Relaxed structures: BaSrTi2O6

In BaSrTi2O6, every Sr atom was replaced by Ca, Sn or Pb. Each began in the structure of BaSrTi2O6, and the atoms and the lattice relaxed within its symmetry.

BaSrTi2O6 (Imm2), relaxed in PBEsol (VASP):
{"group": "Imm2", "cell": {"a": 5.595, "b": 7.864, "c": 5.609}, "sites": [["Ba", "2b", 0, 0.5, 0.0009], ["O", "2a", 0, 0, 0.4858], ["O", "2b", 0, 0.5, 0.4905], ["O", "8e", 0.2484, 0.2505, 0.7381], ["Sr", "2a", 0, 0, 0.0085], ["Ti", "4d", 0, 0.25, 0.5109]]}

BaPbTi2O6 (Imm2), unstable to distortion according to a learned potential, relaxed in PBEsol (VASP):
{"group": "Imm2", "cell": {"a": 5.638, "b": 7.855, "c": 5.696}, "sites": [["Ba", "2b", 0, 0.5, 0.0063], ["O", "2a", 0, 0, 0.4738], ["O", "2b", 0, 0.5, 0.4832], ["O", "8e", 0.249, 0.2545, 0.7302], ["Pb", "2a", 0, 0, 0.0404], ["Ti", "4d", 0, 0.2518, 0.5175]]}

BaCaTi2O6 (Imm2), held on the lattice of BaSrTi2O6, relaxed in PBEsol (VASP):
{"group": "Imm2", "cell": {"a": 5.595, "b": 7.863, "c": 5.61}, "sites": [["Ba", "2b", 0, 0.5, 0.0033], ["Ca", "2a", 0, 0, 0.0566], ["O", "2a", 0, 0, 0.4977], ["O", "2b", 0, 0.5, 0.4738], ["O", "8e", 0.245, 0.2356, 0.2258], ["Ti", "4d", 0, 0.2523, 0.5125]]}
